Relaxed structures: Sc2GaN3

Films of Sc2GaN3 with (10-10) faces were cut to different thicknesses. Each has the bulk's composition, and bare surfaces. Indices refer to the conventional cell of the ordered crystal (P-3m1). On the cubic axes of the simpler crystal in which Sc and Ga aren't told apart, (10-10) is of the type {211}. The in-plane lattice was held at the bulk's, and all atoms relaxed.

The (10-10) surface of Sc2GaN3 (P-3m1), 5.4 Å film, relaxed in PBEsol (VASP):
12
Lattice="3.128 0 0 0 7.5027 0 0 0 17.5148" pbc="T T F"
N 0 0.125 6.265
Sc 0 2.084 6.94
Ga 1.564 7.211 7.161
N 1.564 3.354 7.421
Sc 0 4.855 8.011
N 1.564 6.046 8.604
N 0 1.456 8.911
Sc 1.564 2.647 9.504
N 0 4.149 10.094
Ga 0 0.292 10.354
Sc 1.564 5.418 10.575
N 1.564 7.377 11.25

The (10-10) surface of Sc2GaN3 (P-3m1), 8.1 Å film, relaxed in PBEsol (VASP):
18
Lattice="3.128 0 0 0 7.5027 0 0 0 20.2237" pbc="T T F"
N 0 6.695 6.59
Sc 0 2.289 6.777
N 1.564 3.509 7.287
Ga 1.564 7.338 7.451
Sc 0 5.094 7.994
N 0 1.242 8.464
N 1.564 6.266 9.139
Sc 1.564 2.478 9.373
Ga 0 0 10.112
N 0 3.751 10.112
Sc 1.564 5.025 10.851
N 1.564 1.237 11.085
N 0 6.261 11.759
Sc 0 2.409 12.23
Ga 1.564 0.165 12.772
N 1.564 3.994 12.937
Sc 0 5.214 13.446
N 0 0.808 13.634

The (10-10) surface of Sc2GaN3 (P-3m1), 10.8 Å film, relaxed in PBEsol (VASP):
24
Lattice="3.128 0 0 0 7.5027 0 0 0 22.9326" pbc="T T F"
N 0 6.692 6.603
Sc 0 2.278 6.755
N 1.564 3.487 7.289
Ga 1.564 7.322 7.467
Sc 0 5.089 8.032
N 0 1.248 8.457
N 1.564 6.234 9.152
Sc 1.564 2.466 9.327
Ga 0 0.003 10.149
N 0 3.77 10.116
Sc 1.564 5.034 10.909
N 1.564 1.152 11.055
N 0 6.351 11.877
Sc 0 2.469 12.024
N 1.564 3.733 12.816
Ga 1.564 7.5 12.784
Sc 0 5.037 13.606
N 0 1.269 13.78
N 1.564 6.254 14.476
Sc 1.564 2.414 14.901
Ga 0 0.181 15.465
N 0 4.016 15.643
Sc 1.564 5.224 16.177
N 1.564 0.81 16.329
